Relaxed structures: MnFe3

In MnFe3, every Fe atom was replaced by Co, Ni or Ru. Each began in the structure of MnFe3, and the atoms and the lattice relaxed within its symmetry.

MnNi3 (P4/mmm), spin-polarized, not the ground state, relaxed in PBE:
{"group": "P4/mmm", "cell": {"a": 2.494, "c": 7.098}, "sites": [["Mn", "1d", 0.5, 0.5, 0.5], ["Ni", "1c", 0.5, 0.5, 0], ["Ni", "2g", 0, 0, 0.2501]]}

MnRu3 (Cmmm), held on the lattice of MnFe3, spin-polarized, relaxed in PBE:
{"group": "Cmmm", "cell": {"a": 2.806, "b": 3.99, "c": 8.043}, "sites": [["Mn", "2c", 0, 0.5, 0.5], ["Ru", "2b", 0, 0.5, 0], ["Ru", "4k", 0, 0, 0.2628]]}
